Relaxed structures: ZrCoSi

Films of ZrCoSi with (001) faces were cut to different thicknesses. Each has the bulk's composition, and bare surfaces. The in-plane lattice was held at the bulk's, and all atoms relaxed.

The (001) surface of ZrCoSi (Pnma), 7.0 Å film, relaxed in r2SCAN:
12
Lattice="6.454 0 0 0 3.8439 0 0 0 19.249" pbc="T T F"
Zr 0.01 0.961 6.687
Si 4.539 2.883 7.159
Co 2.263 2.883 7.566
Co 4.195 0.961 8.311
Si 1.887 0.961 8.654
Zr 0.014 2.883 9.136
Zr 3.241 2.883 10.113
Si 5.114 0.961 10.595
Co 0.968 0.961 10.938
Co 5.49 2.883 11.683
Si 1.312 2.883 12.09
Zr 3.237 0.961 12.562

The (001) surface of ZrCoSi (Pnma), 7.0 Å film, relaxed in PBEsol:
12
Lattice="6.4105 0 0 0 3.8216 0 0 0 19.249" pbc="T T F"
Zr 0.049 0.955 6.699
Si 4.499 2.866 7.162
Co 2.221 2.866 7.549
Co 4.175 0.955 8.325
Si 1.877 0.955 8.68
Zr 0.001 2.866 9.123
Zr 3.206 2.866 10.126
Si 5.082 0.955 10.569
Co 0.97 0.955 10.924
Co 5.426 2.866 11.7
Si 1.294 2.866 12.087
Zr 3.254 0.955 12.55

The (001) surface of ZrCoSi (Pnma), 10.6 Å film, relaxed in r2SCAN:
18
Lattice="6.454 0 0 0 3.8439 0 0 0 22.77" pbc="T T F"
Zr 6.421 0.961 6.699
Si 4.522 2.883 7.177
Co 2.248 2.883 7.559
Co 4.186 0.961 8.318
Si 1.861 0.961 8.644
Zr 6.45 2.883 9.168
Zr 3.216 2.883 10.061
Si 5.084 0.961 10.641
Co 0.935 0.961 10.918
Co 5.519 2.883 11.852
Si 1.37 2.883 12.129
Zr 3.238 0.961 12.709
Zr 0.004 0.961 13.602
Si 4.593 2.883 14.126
Co 2.268 2.883 14.452
Co 4.206 0.961 15.211
Si 1.931 0.961 15.593
Zr 0.033 2.883 16.071

The (001) surface of ZrCoSi (Pnma), 10.6 Å film, relaxed in PBEsol:
18
Lattice="6.4105 0 0 0 3.8216 0 0 0 22.77" pbc="T T F"
Zr 6.409 0.955 6.725
Si 4.488 2.866 7.186
Co 2.216 2.866 7.562
Co 4.163 0.955 8.335
Si 1.852 0.955 8.678
Zr 6.396 2.866 9.169
Zr 3.189 2.866 10.082
Si 5.048 0.955 10.632
Co 0.933 0.955 10.92
Co 5.478 2.866 11.85
Si 1.362 2.866 12.138
Zr 3.221 0.955 12.688
Zr 0.014 0.955 13.601
Si 4.559 2.866 14.092
Co 2.248 2.866 14.435
Co 4.195 0.955 15.208
Si 1.922 0.955 15.584
Zr 0.002 2.866 16.045

The (001) surface of ZrCoSi (Pnma), 14.1 Å film, relaxed in r2SCAN:
24
Lattice="6.454 0 0 0 3.8439 0 0 0 26.291" pbc="T T F"
Zr 6.43 0.961 6.689
Si 4.528 2.883 7.173
Co 2.248 2.883 7.544
Co 4.198 0.961 8.316
Si 1.869 0.961 8.634
Zr 0.003 2.883 9.161
Zr 3.227 2.883 10.049
Si 5.088 0.961 10.643
Co 0.935 0.961 10.907
Co 5.538 2.883 11.851
Si 1.397 2.883 12.118
Zr 3.264 0.961 12.742
Zr 0.037 0.961 13.549
Si 4.624 2.883 14.173
Co 2.311 2.883 14.44
Co 4.162 0.961 15.384
Si 1.861 0.961 15.648
Zr 0 2.883 16.242
Zr 3.23 2.883 17.13
Si 5.096 0.961 17.657
Co 0.971 0.961 17.975
Co 5.475 2.883 18.747
Si 1.301 2.883 19.118
Zr 3.203 0.961 19.602

The (001) surface of ZrCoSi (Pnma), 14.1 Å film, relaxed in PBEsol:
24
Lattice="6.4105 0 0 0 3.8216 0 0 0 26.291" pbc="T T F"
Zr 0.003 0.955 6.725
Si 4.492 2.866 7.19
Co 2.216 2.866 7.557
Co 4.174 0.955 8.343
Si 1.858 0.955 8.676
Zr 6.402 2.866 9.169
Zr 3.199 2.866 10.076
Si 5.054 0.955 10.642
Co 0.937 0.955 10.919
Co 5.492 2.866 11.858
Si 1.387 2.866 12.136
Zr 3.249 0.955 12.73
Zr 0.043 0.955 13.561
Si 4.592 2.866 14.155
Co 2.286 2.866 14.433
Co 4.142 0.955 15.372
Si 1.849 0.955 15.649
Zr 6.405 2.866 16.215
Zr 3.197 2.866 17.122
Si 5.063 0.955 17.615
Co 0.969 0.955 17.948
Co 5.421 2.866 18.734
Si 1.287 2.866 19.101
Zr 3.208 0.955 19.566

The (001) surface of ZrCoSi (Pnma), 17.6 Å film, relaxed in r2SCAN:
30
Lattice="6.454 0 0 0 3.8439 0 0 0 29.812" pbc="T T F"
Zr 6.419 0.961 6.682
Si 4.518 2.883 7.164
Co 2.238 2.883 7.535
Co 4.189 0.961 8.309
Si 1.859 0.961 8.624
Zr 6.449 2.883 9.151
Zr 3.219 2.883 10.038
Si 5.081 0.961 10.635
Co 0.926 0.961 10.894
Co 5.526 2.883 11.845
Si 1.392 2.883 12.105
Zr 3.258 0.961 12.742
Zr 0.031 0.961 13.532
Si 4.625 2.883 14.175
Co 2.312 2.883 14.424
Co 4.142 0.961 15.388
Si 1.829 0.961 15.637
Zr 6.423 2.883 16.28
Zr 3.196 2.883 17.071
Si 5.062 0.961 17.707
Co 0.928 0.961 17.967
Co 5.528 2.883 18.918
Si 1.373 2.883 19.177
Zr 3.235 0.961 19.774
Zr 0.005 0.961 20.661
Si 4.595 2.883 21.188
Co 2.265 2.883 21.503
Co 4.216 0.961 22.277
Si 1.936 0.961 22.648
Zr 0.035 2.883 23.13

The (001) surface of ZrCoSi (Pnma), 17.6 Å film, relaxed in PBEsol:
30
Lattice="6.4105 0 0 0 3.8216 0 0 0 29.812" pbc="T T F"
Zr 6.404 0.955 6.726
Si 4.483 2.866 7.191
Co 2.207 2.866 7.556
Co 4.166 0.955 8.345
Si 1.85 0.955 8.674
Zr 6.394 2.866 9.168
Zr 3.192 2.866 10.074
Si 5.047 0.955 10.643
Co 0.929 0.955 10.916
Co 5.48 2.866 11.862
Si 1.382 2.866 12.131
Zr 3.243 0.955 12.736
Zr 0.038 0.955 13.551
Si 4.592 2.866 14.165
Co 2.286 2.866 14.427
Co 4.125 0.955 15.385
Si 1.819 0.955 15.647
Zr 6.373 2.866 16.261
Zr 3.167 2.866 17.076
Si 5.028 0.955 17.681
Co 0.931 0.955 17.95
Co 5.481 2.866 18.896
Si 1.363 2.866 19.169
Zr 3.219 0.955 19.739
Zr 0.016 0.955 20.644
Si 4.561 2.866 21.138
Co 2.244 2.866 21.467
Co 4.204 0.955 22.256
Si 1.928 0.955 22.621
Zr 0.006 2.866 23.087
